BeZnPb2As4 (P1)

BeZnPb2As4 was modelled from BeZnSn2As4 (I-42m) by replacing Sn by Pb, then rearranging the Zn and Pb atoms into a pattern of space group P1.

Method
We optimised the atoms and lattice with plane-wave r2SCAN in VASP. For comparison we relaxed it with PBEsol (VASP) and the machine-learned potential PET-MAD-S 1.6.

Computing times, on virtual CPUs of a shared Intel Xeon server
Method | k-points | One run
r2SCAN (VASP) | 5×5×4 | not given
r2SCAN (GPAW) | 5×5×4 | 14 min on 8 CPUs
PBEsol (VASP) | 5×5×4 | not given
HSE06 (VASP) | 6×6×4 | not given
PET-MAD-S 1.6 | n/a | under 1 s on 1 CPU
One run is the wall time to compute the 16-atom cell from scratch, at fixed geometry with those k-points, plus any analysis of its bands, orbitals and charges, which differs between methods. HSE06 (VASP) takes its exact exchange from every second k-point along each axis.

Properties
Property | Method and value
Formation energy (eV/atom) | r2SCAN gives −0.098, PBEsol gives 0.031, PET-MAD-S 1.6 gives −0.099
Volume per atom (Å³) | r2SCAN gives 25.02, PBEsol gives 24.65, PET-MAD-S 1.6 gives 25.08
Bulk modulus (GPa) | PET-MAD-S 1.6 gives 56

It has no band gap in r2SCAN. It has none in HSE06 either.

Stability
At 0 K, PET-MAD-S 1.6 finds no imaginary vibration at the zone centre. In r2SCAN another ordering, of space group C2, lies 21 meV/atom lower.

Structure
The crystal is triclinic (P1). Its primitive cell in extended XYZ format, in Å:
16
Lattice="-2.9338 2.9294 -5.8379 2.9259 -2.9233 -5.8309 -5.8615 -5.8545 -0.001" pbc="T T T"
Be -5.795 -5.842 -11.584
Be -2.998 -2.913 -5.931
Zn -5.861 -5.749 -5.83
Zn -3.038 -5.833 -8.761
Pb -5.885 -0.1 -5.846
Pb -2.839 0 -8.745
Pb -5.871 -3.045 -8.648
Pb -2.932 0.107 -3.032
As -7.272 -4.168 -4.577
As -1.692 -4.218 -4.509
As -4.181 -4.443 -7.098
As -1.298 -1.243 -1.298
As -4.313 -7.367 -4.682
As -4.308 -1.799 -4.409
As -4.75 -4.484 -1.434
As -1.505 -1.547 -6.981